C18H14N2O2Te2 (P21/c)

C18H14N2O2Te2 was built from C18H14N2O2S2 (P21/c) by replacing S by Te.

Structure relaxed by r2SCAN+D3(BJ) in our DFT code. Also run on that structure: the hybrid HSE06+D3(BJ) (VASP).

Computing times, on virtual CPUs of a shared AMD EPYC server
Method | k-points | One run
r2SCAN+D3(BJ) (our DFT code) | 5×2×1 | 1.7 min on 2 CPUs
HLE17 (VASP) | 5×2×1 | not given
r2SCAN (VASP) | 5×2×1 | not given
DD-r2SCANH (VASP) | 3×1×1 | not given
HSE06+D3(BJ) (VASP) | 3×1×1 | not given
One run is the wall time to compute the 76-atom cell from scratch, at fixed geometry with those k-points, plus any analysis of its bands, orbitals and charges, which differs between methods. One run of DD-r2SCANH (VASP) leaves out the run for its permittivity.

Spin-orbit coupling is left out of the properties listed below, though the crystal holds Te. The formation energy's elemental references include diamond-cubic C.

Property | r2SCAN+D3(BJ) | HSE06+D3(BJ)
Band gap (eV) | 1.82 | 2.34
Formation energy (eV/atom) | −0.047 | n/a
Volume per atom (Å³) | 10.61 | n/a
Bulk modulus (GPa) | 14 | n/a

In r2SCAN+D3(BJ) the gap is direct; the valence edge is mainly C p and Te p; the conduction edge is mainly C p. The hybrid DD-r2SCANH in the program VASP disagrees on the band gap, giving 3.04 eV. The machine-learned potential SevenNet-0+D3(BJ) has no result, as it relaxes the crystal to another structure.

At 0 K, rVV10 in our DFT code finds no imaginary vibration at the zone centre.

Monoclinic, P21/c (No. 14), with a = 4.310 Å, b = 9.615 Å, c = 19.463 Å, β = 92.2°
H 4e (0.019, 0.150, 0.3105), 4e (0.130, 0.642, 0.3135), 4e (0.528, 0.291, 0.3378), 4e (0.383, 0.299, 0.2164), 4e (0.132, 0.901, 0.0025), 4e (0.150, 0.768, 0.0663), 4e (0.534, 0.386, 0.4414)
C 4e (0.417, 0.058, 0.4882), 4e (0.587, 0.478, 0.1205), 4e (0.671, 0.475, 0.1933), 4e (0.119, 0.073, 0.2777), 4e (0.037, 0.069, 0.2086), 4e (0.161, 0.967, 0.1661), 4e (0.630, 0.370, 0.3061), 4e (0.550, 0.375, 0.2367), 4e (0.214, 0.875, 0.0544)
N 4e (0.331, 0.076, 0.4215)
O 4e (0.067, 0.971, 0.0990)
Te 4e (0.335, 0.314, 0.0718)